LaYBi2O4Se2 (Amm2)

This crystal was modelled from LaBiO2Te (I4mm) by replacing Te by Se, then replacing 50% of the La by Y in an ordered pattern.

How was it computed?
r2SCAN: meta-GGA DFT (our DFT code), gave the structure
HSE06: hybrid DFT (VASP), at the r2SCAN geometry
PBEsol: plane-wave DFT (our DFT code), relaxed for itself

Computing times, on virtual CPUs of a shared AMD EPYC server
Method | k-points | One run
r2SCAN (our DFT code) | 4×5×5 | 78 s on 1 CPU
PBEsol (our DFT code) | 4×5×5 | 46 s on 1 CPU
r2SCAN (our DFT code, second run) | 4×5×5 | 40 s on 1 CPU
MVS (VASP) | 4×5×5 | not given
HSE06 (VASP) | 3×3×3 | not given
HISS (our DFT code) | 3×3×3 | 99 s on 1 CPU
One run is the wall time to compute the 10-atom cell from scratch, at fixed geometry with those k-points, plus any analysis of its bands, orbitals and charges, which differs between methods.

Spin-orbit coupling is left out of the properties listed below, though the crystal holds Bi.

Where are the atoms?
Orthorhombic, Amm2 (No. 38), with a = 5.526 Å, b = 5.524 Å, c = 12.339 Å
O 8f (0.246, 0.246, 0.0969)
Se 2b (1/2, 0, 0.8565), 2a (0, 0, 0.3582)
Y 2a (0, 0, 0.9998)
La 2b (1/2, 0, 0.4831)
Bi 2a (0, 0, 0.6912), 2b (1/2, 0, 0.1892)

La has 4 O at 2.43 and 4 Se at 3.16 to 3.17 Å; Y has 4 O at 2.26 and 4 Se at 3.27 to 3.28 Å; Bi has 4 O at 2.26 to 2.27 Å.

What does the calculation predict?
Band gap (eV): r2SCAN gives 1.73, HSE06 gives 2.05, PBEsol gives 1.35
Formation energy (eV/atom): r2SCAN gives −2.224, PBEsol gives −2.078
Volume per atom (Å³): r2SCAN gives 18.83, PBEsol gives 18.28
Mean static permittivity: r2SCAN gives 46.9, PBEsol gives 45.8
Bulk modulus (GPa): PBEsol gives 81
Harmonic-mean electron mass (m_e): r2SCAN gives 0.268, PBEsol gives 0.230

In r2SCAN the gap is indirect; the valence edge is mainly Se p; the conduction edge is mainly Bi p.

What is known of its stability?
At 0 K, r2SCAN finds no imaginary vibration at the zone centre, though the machine-learned potential MACE-MPA-0 finds it unstable against strain. Its r2SCAN energy of mixing from LaBiO2Se and YBiO2Se in the I4mm structure is +3 meV/atom.